Relaxed structures: BaAl2HfO6

In BaAl2HfO6, every Ba atom was replaced by Mg, Ca, Sr or Pb. Each began in the structure of BaAl2HfO6, and the atoms and the lattice relaxed within its symmetry.

BaAl2HfO6 (P4/mmm), unstable to distortion according to a learned potential, relaxed in r2SCAN+rVV10:
{"group": "P4/mmm", "cell": {"a": 3.732, "c": 7.427}, "sites": [["Al", "2g", 0, 0, 0.2413], ["Ba", "1d", 0.5, 0.5, 0.5], ["Hf", "1c", 0.5, 0.5, 0], ["O", "1a", 0, 0, 0], ["O", "1b", 0, 0, 0.5], ["O", "4i", 0, 0.5, 0.2112]]}

MgAl2HfO6 (P4/mmm), unstable to distortion according to a learned potential, relaxed in PBE:
{"group": "P4/mmm", "cell": {"a": 3.629, "c": 7.382}, "sites": [["Al", "2g", 0, 0, 0.2507], ["Hf", "1c", 0.5, 0.5, 0], ["Mg", "1d", 0.5, 0.5, 0.5], ["O", "1a", 0, 0, 0], ["O", "1b", 0, 0, 0.5], ["O", "4i", 0, 0.5, 0.2228]]}

MgAl2HfO6 (P4/mmm), unstable to distortion according to a learned potential, relaxed in r2SCAN+rVV10:
{"group": "P4/mmm", "cell": {"a": 3.588, "c": 7.292}, "sites": [["Al", "2g", 0, 0, 0.251], ["Hf", "1c", 0.5, 0.5, 0], ["Mg", "1d", 0.5, 0.5, 0.5], ["O", "1a", 0, 0, 0], ["O", "1b", 0, 0, 0.5], ["O", "4i", 0, 0.5, 0.2232]]}

CaAl2HfO6 (P4/mmm), unstable to distortion according to a learned potential, relaxed in PBE:
{"group": "P4/mmm", "cell": {"a": 3.671, "c": 7.394}, "sites": [["Al", "2g", 0, 0, 0.2486], ["Ca", "1d", 0.5, 0.5, 0.5], ["Hf", "1c", 0.5, 0.5, 0], ["O", "1a", 0, 0, 0], ["O", "1b", 0, 0, 0.5], ["O", "4i", 0, 0.5, 0.2203]]}

CaAl2HfO6 (P4/mmm), unstable to distortion according to a learned potential, relaxed in r2SCAN+rVV10:
{"group": "P4/mmm", "cell": {"a": 3.628, "c": 7.298}, "sites": [["Al", "2g", 0, 0, 0.2491], ["Ca", "1d", 0.5, 0.5, 0.5], ["Hf", "1c", 0.5, 0.5, 0], ["O", "1a", 0, 0, 0], ["O", "1b", 0, 0, 0.5], ["O", "4i", 0, 0.5, 0.221]]}

SrAl2HfO6 (P4/mmm), unstable to distortion according to a learned potential, relaxed in r2SCAN+rVV10:
{"group": "P4/mmm", "cell": {"a": 3.67, "c": 7.34}, "sites": [["Al", "2g", 0, 0, 0.2462], ["Hf", "1c", 0.5, 0.5, 0], ["O", "1a", 0, 0, 0], ["O", "1b", 0, 0, 0.5], ["O", "4i", 0, 0.5, 0.2174], ["Sr", "1d", 0.5, 0.5, 0.5]]}

PbAl2HfO6 (P4/mmm), unstable to distortion according to a learned potential, relaxed in r2SCAN+rVV10:
{"group": "P4/mmm", "cell": {"a": 3.681, "c": 7.419}, "sites": [["Al", "2g", 0, 0, 0.2437], ["Hf", "1c", 0.5, 0.5, 0], ["O", "1a", 0, 0, 0], ["O", "1b", 0, 0, 0.5], ["O", "4i", 0, 0.5, 0.2135], ["Pb", "1d", 0.5, 0.5, 0.5]]}

SrAl2HfO6 (P4/mmm), held on the lattice of BaAl2HfO6, relaxed in PBE:
{"group": "P4/mmm", "cell": {"a": 3.771, "c": 7.519}, "sites": [["Al", "2g", 0, 0, 0.2439], ["Hf", "1c", 0.5, 0.5, 0], ["O", "1a", 0, 0, 0], ["O", "1b", 0, 0, 0.5], ["O", "4i", 0, 0.5, 0.2153], ["Sr", "1d", 0.5, 0.5, 0.5]]}

SrAl2HfO6 (P4/mmm), held on the lattice of BaAl2HfO6, relaxed in r2SCAN+rVV10:
{"group": "P4/mmm", "cell": {"a": 3.732, "c": 7.427}, "sites": [["Al", "2g", 0, 0, 0.2445], ["Hf", "1c", 0.5, 0.5, 0], ["O", "1a", 0, 0, 0], ["O", "1b", 0, 0, 0.5], ["O", "4i", 0, 0.5, 0.2159], ["Sr", "1d", 0.5, 0.5, 0.5]]}
